Crystal record: Co2Se3 (R-3)

This crystal was derived from V2Se3 (R-3) by replacing V by Co.

Method
Structure relaxed by PBEsol in the program VASP. Also run on that structure: the hybrid HSE06 (VASP) and r2SCAN (GPAW). Relaxed separately: the machine-learned potential PET-OMat-S.

Computing times, on virtual CPUs of a shared AMD EPYC server
Method | k-points | One run
PBEsol (VASP) | 6×6×6 | not given
r2SCAN (GPAW) | 6×6×6 | 6.7 min on 8 CPUs
MS-PBEl (VASP) | 6×6×6 | not given
HSE06 (VASP) | 6×6×6 | not given
PET-OMat-S | n/a | under 1 s on 1 CPU
PBEsol+DMFT (w2dynamics) | 8×8×8 | not given
One run is the wall time to compute the 10-atom cell from scratch, at fixed geometry with those k-points, plus any analysis of its bands, orbitals and charges, which differs between methods. HSE06 (VASP) takes its exact exchange from every second k-point along each axis. DMFT's k-points and times are for primitive cells, which can have fewer atoms, and one run covers its bands and all the iterations of its loop.

HSE06 tends to make a metal's bands too wide and its moments too large, so a GGA is often nearer to measurement. The density of states is a broadened average over interpolated bands, and can be 20% or more from the value at the Fermi level itself. The spins were started parallel, and another order may lie lower.

Properties
Property | Method and value
Formation energy (eV/atom) | PBEsol gives −0.354, PET-OMat-S gives −0.281
Spin moment per atom (μB) | PBEsol gives 0.13, HSE06 gives 0.25, r2SCAN gives 0.24
Volume per atom (Å³) | PBEsol gives 16.06, PET-OMat-S gives 16.96
Bulk modulus (GPa) | PET-OMat-S gives 69
Density of states at E_F (states/eV per atom) | PBEsol gives 0.66, HSE06 gives 0.17, r2SCAN gives 0.30

It has no band gap in PBEsol, and the states at the Fermi level are mainly Co d. It has none in HSE06 either. Dynamical mean-field theory (PBEsol+DMFT in w2dynamics; U = 7.3 eV and J = 0.88 eV on Co d; a static U of 3 eV on Se p) describes the paramagnet at 600 K. Such results depend on U and J, and some true Mott insulators stay metals. The paramagnet is a Fermi liquid. It has a mass enhancement of 1.4 and no large unscreened d moment.

Stability
At 0 K, PET-OMat-S finds no imaginary vibration in a supercell of 80 atoms.

Structure
data_Co2Se3
_symmetry_space_group_name_H-M 'R-3'
_symmetry_Int_Tables_number 148
_cell_length_a 6.091
_cell_length_b 6.091
_cell_length_c 14.999
_cell_angle_alpha 90
_cell_angle_beta 90
_cell_angle_gamma 120
loop_
_atom_site_label
_atom_site_fract_x
_atom_site_fract_y
_atom_site_fract_z
Co1 0 0 0
Co2 0 0 0.5
Co3 0 0 0.1726
Se1 0.004 0.3335 0.0865